Relaxed structures: AgGaTe2

Films of AgGaTe2 with (110) faces were cut to different thicknesses. Each has the bulk's composition, and bare surfaces. The in-plane lattice was held at the bulk's, and all atoms relaxed.

The (110) surface of AgGaTe2 (I-42d), 4.4 Å film, relaxed in PBEsol (GPAW):
8
Lattice="7.5135 -0.0149 0 -2.281 7.159 0 0 0 15.3512" pbc="T T F"
Te 4.145 2.53 6.019
Te -0.951 6.169 6.662
Ga 3.499 0.384 7.205
Ag 6.221 3.412 7.457
Ag 2.464 3.42 7.894
Ga 7.255 0.377 8.146
Te 2.806 6.161 8.689
Te 0.388 2.537 9.332

The (110) surface of AgGaTe2 (I-42d), 6.7 Å film, relaxed in PBEsol (GPAW):
12
Lattice="7.5135 -0.0149 0 -2.281 7.159 0 0 0 17.5745" pbc="T T F"
Te 3.834 2.538 6.169
Te -1.053 6.341 6.595
Ga 3.52 0.27 7.249
Ag 5.972 3.703 7.326
Te 2.861 5.993 8.675
Ag 3.31 3.064 8.787
Ga -2.259 7.143 8.787
Te 0.382 2.608 8.899
Ag 3.504 0.333 10.248
Ga 6.037 3.707 10.326
Te -1.131 6.235 10.98
Te 3.97 2.723 11.406

The (110) surface of AgGaTe2 (I-42d), 8.9 Å film, relaxed in PBEsol (GPAW):
16
Lattice="7.5135 -0.0149 0 -2.281 7.159 0 0 0 19.7979" pbc="T T F"
Te 3.838 2.542 6.058
Te -1.015 6.376 6.592
Ag 5.941 3.739 7.18
Ga 3.542 0.347 7.26
Ag 2.91 3.288 8.51
Te 2.834 6.121 8.831
Ga -2.208 7.134 8.795
Te 0.193 2.618 8.867
Te -0.948 6.197 10.931
Te 3.974 2.541 10.966
Ga -1.068 3.554 11.003
Ag 1.769 6.867 11.288
Ga 2.401 3.926 12.538
Ag 7.081 0.16 12.618
Te 0.126 2.796 13.206
Te 2.698 6.121 13.74
